Monoclinic C6H6INO from first principles

This crystal was modelled from C6H6BrNO (P21) by replacing Br by I.

How was it computed?
rVV10: plane-wave DFT, gave the structure
HSE06+D3(BJ): hybrid DFT, relaxed for itself
HISS+SOC: hybrid DFT, at the rVV10 geometry

Computing times, on virtual CPUs of a shared Intel Xeon server
Method | k-points | One run
rVV10 | 7×3×3 | 2.8 min on 1 CPU
r2SCAN+D3(BJ) | 7×3×3 | 2.2 min on 1 CPU
HISS+SOC | 4×2×2 | 9.1 min on 4 CPUs
HSE06+D3(BJ) | 4×2×2 | 2.4 min on 2 CPUs
One run is the wall time to compute the 30-atom cell from scratch, at fixed geometry with those k-points, plus any analysis of its bands, orbitals and charges, which differs between methods. Semilocal runs correct the energies, forces and stresses of HSE06+D3(BJ) for a coarse k-mesh, and a single run's time leaves them out.

The formation energy's elemental references include diamond-cubic C and the I2 molecule. HSE06+D3(BJ): In tests on layered crystals, this functional made a layer's own lattice about 1% too small, and put the layers about 3% too close. HISS is a doubly range-separated hybrid on PBE, with exact exchange only at middle range. The HSE06+D3(BJ) k-mesh is coarse, which can put its gap about 0.05 eV off.

Where are the atoms?
The crystal is monoclinic, P21 (No. 4), with a = 4.089 Å, b = 9.007 Å, c = 9.221 Å, β = 90.0°. Its sites are H 2a (0.247, 0.072, 0.107), 2a (0.358, 0.965, 0.343), 2a (0.261, 0.046, 0.858), 2a (0.042, 0.025, 0.606), 2a (0.325, 0.386, 0.053), 2a (0.963, 0.298, 0.116); C 2a (0.174, 0.745, 0.388), 2a (0.222, 0.870, 0.302), 2a (0.061, 0.265, 0.891), 2a (0.120, 0.136, 0.811), 2a (0.000, 0.625, 0.330), 2a (0.179, 0.283, 0.046); N 2a (0.108, 0.881, 0.165); O 2a (0.380, 0.164, 0.096); I 2a (0.635, 0.235, 0.398).

What is known of its stability?
At 0 K, r2SCAN+D3(BJ) in a DFT program finds no imaginary vibration at the zone centre.

What does the calculation predict?
Band gap (eV): rVV10 gives 3.08, HSE06+D3(BJ) gives 4.44, HISS+SOC gives 4.62
Formation energy (eV/atom): rVV10 gives −0.198, HSE06+D3(BJ) gives −0.151
Volume per atom (Å³): rVV10 gives 11.32, HSE06+D3(BJ) gives 11.45
Bulk modulus (GPa): HSE06+D3(BJ) gives 12

In rVV10 the gap is indirect; the valence edge is mainly I p and C p; the conduction edge is mainly C p and N p.